Relaxed structures: BaCu2HfSe4

Films of BaCu2HfSe4 were cut with (001), (010) or (100) faces. Each has the bulk's composition, and bare surfaces. Indices refer to the conventional cell of the ordered crystal (I222). The in-plane lattice was held at the bulk's, and all atoms relaxed.

The (010) surface of BaCu2HfSe4 (I222), 11.5 Å film, relaxed in HSE06:
24
Lattice="8.602 0 0 0 6.4805 0 0 0 23.5772" pbc="T T F"
Se 6.804 1.998 6.332
Se 1.798 4.483 6.332
Hf 0 3.24 7.568
Ba 4.301 3.24 7.994
Cu 7.47 0.552 8.06
Cu 1.132 5.928 8.06
Se 1.267 1.61 9.061
Se 7.335 4.87 9.061
Se 5.819 1.438 10.371
Se 2.783 5.043 10.371
Ba 0 0 11.789
Hf 4.301 0 11.789
Cu 3.016 3.24 11.789
Cu 5.586 3.24 11.789
Se 2.783 1.438 13.206
Se 5.819 5.043 13.206
Se 7.335 1.61 14.516
Se 1.267 4.87 14.516
Cu 1.132 0.552 15.517
Cu 7.47 5.928 15.517
Ba 4.301 3.24 15.583
Hf 0 3.24 16.009
Se 1.798 1.998 17.245
Se 6.804 4.483 17.245

The (010) surface of BaCu2HfSe4 (I222), 11.5 Å film, relaxed in PBEsol:
24
Lattice="8.4766 0 0 0 6.287 0 0 0 23.5772" pbc="T T F"
Se 6.694 1.838 6.448
Se 1.783 4.449 6.448
Hf 0 3.143 7.627
Ba 4.238 3.143 8.061
Cu 7.397 0.606 8.309
Cu 1.08 5.681 8.309
Se 1.267 1.589 9.176
Se 7.209 4.698 9.176
Se 5.78 1.391 10.352
Se 2.696 4.896 10.352
Ba 0 0 11.789
Hf 4.238 0 11.789
Cu 3.018 3.143 11.789
Cu 5.458 3.143 11.789
Se 2.696 1.391 13.225
Se 5.78 4.896 13.225
Se 7.209 1.589 14.401
Se 1.267 4.698 14.401
Cu 1.08 0.606 15.268
Cu 7.397 5.681 15.268
Ba 4.238 3.143 15.516
Hf 0 3.143 15.95
Se 1.783 1.838 17.129
Se 6.694 4.449 17.129

The (010) surface of BaCu2HfSe4 (I222), 11.5 Å film, relaxed in r2SCAN:
24
Lattice="8.6231 0 0 0 6.4145 0 0 0 23.5772" pbc="T T F"
Se 6.839 1.933 6.358
Se 1.785 4.481 6.358
Hf 0 3.207 7.587
Ba 4.312 3.207 8
Cu 7.523 0.541 8.094
Cu 1.1 5.874 8.094
Se 1.288 1.6 9.084
Se 7.335 4.814 9.084
Se 5.844 1.43 10.372
Se 2.779 4.985 10.372
Ba 0 0 11.789
Hf 4.312 0 11.789
Cu 3.085 3.207 11.789
Cu 5.538 3.207 11.789
Se 2.779 1.43 13.205
Se 5.844 4.985 13.205
Se 7.335 1.6 14.493
Se 1.288 4.814 14.493
Cu 1.1 0.541 15.483
Cu 7.523 5.874 15.483
Ba 4.312 3.207 15.577
Hf 0 3.207 15.99
Se 1.785 1.933 17.219
Se 6.839 4.481 17.219

The (100) surface of BaCu2HfSe4 (I222), 12.6 Å film, relaxed in HSE06:
32
Lattice="7.8971 0 0 0 8.602 0 0 0 25.2089" pbc="T T F"
Se 5.073 1.799 6.064
Se 2.824 6.803 6.064
Hf 3.949 0 7.37
Ba 3.949 4.301 7.795
Cu 6.229 1.313 8.1
Cu 1.668 7.289 8.1
Se 2.286 1.005 9.06
Se 5.611 7.597 9.06
Se 6.331 3.08 9.622
Se 1.567 5.522 9.622
Cu 4.564 1.146 10.256
Cu 3.333 7.456 10.256
Hf 0 4.301 11.166
Ba 0 0 11.351
Se 5.234 1.558 12.581
Se 1.286 2.743 12.627
Se 6.611 5.859 12.627
Se 2.663 7.044 12.581
Ba 3.949 4.301 13.858
Hf 3.949 0 14.043
Cu 0.616 3.155 14.953
Cu 7.281 5.447 14.953
Se 2.382 1.221 15.586
Se 5.515 7.381 15.586
Se 6.234 3.296 16.149
Se 1.663 5.306 16.149
Cu 2.28 2.988 17.108
Cu 5.617 5.614 17.108
Ba 0 0 17.414
Hf 0 4.301 17.839
Se 1.125 2.502 19.145
Se 6.772 6.1 19.145

The (100) surface of BaCu2HfSe4 (I222), 12.6 Å film, relaxed in PBEsol:
32
Lattice="7.6708 0 0 0 8.4766 0 0 0 25.2089" pbc="T T F"
Se 5.033 1.764 6.167
Se 2.637 6.713 6.167
Hf 3.835 0 7.45
Ba 3.835 4.238 7.867
Cu 6.072 1.209 8.227
Cu 1.599 7.268 8.227
Se 2.198 1.069 9.129
Se 5.473 7.408 9.129
Se 6.181 3.011 9.649
Se 1.49 5.466 9.649
Cu 4.445 1.113 10.248
Cu 3.226 7.364 10.248
Hf 0 4.238 11.248
Ba 0 0 11.337
Se 5.111 1.58 12.527
Se 2.56 6.896 12.527
Se 1.276 2.658 12.682
Se 6.395 5.819 12.682
Ba 3.835 4.238 13.871
Hf 3.835 0 13.961
Cu 0.609 3.125 14.961
Cu 7.061 5.351 14.961
Se 2.345 1.227 15.56
Se 5.325 7.249 15.56
Se 6.034 3.17 16.08
Se 1.637 5.307 16.08
Cu 2.236 3.03 16.982
Cu 5.434 5.447 16.982
Ba 0 0 17.342
Hf 0 4.238 17.759
Se 1.198 2.475 19.042
Se 6.473 6.002 19.042

The (100) surface of BaCu2HfSe4 (I222), 12.6 Å film, relaxed in r2SCAN:
32
Lattice="7.8634 0 0 0 8.6231 0 0 0 25.2089" pbc="T T F"
Se 5.105 1.782 6.118
Se 2.758 6.841 6.118
Hf 3.932 0 7.409
Ba 3.932 4.312 7.805
Cu 6.142 1.287 8.205
Cu 1.721 7.336 8.205
Se 2.275 1.033 9.1
Se 5.588 7.59 9.1
Se 6.309 3.093 9.633
Se 1.554 5.53 9.633
Cu 4.536 1.116 10.262
Cu 3.328 7.507 10.262
Hf 0 4.312 11.184
Ba 0 0 11.364
Se 5.202 1.563 12.558
Se 2.661 7.06 12.558
Se 1.27 2.749 12.651
Se 6.593 5.874 12.651
Ba 3.932 4.312 13.845
Hf 3.932 0 14.025
Cu 0.604 3.195 14.947
Cu 7.259 5.428 14.947
Se 2.378 1.219 15.576
Se 5.486 7.404 15.576
Se 6.207 3.279 16.109
Se 1.657 5.344 16.109
Cu 2.211 3.024 17.004
Cu 5.653 5.599 17.004
Ba 0 0 17.404
Hf 0 4.312 17.8
Se 1.174 2.529 19.091
Se 6.69 6.094 19.091
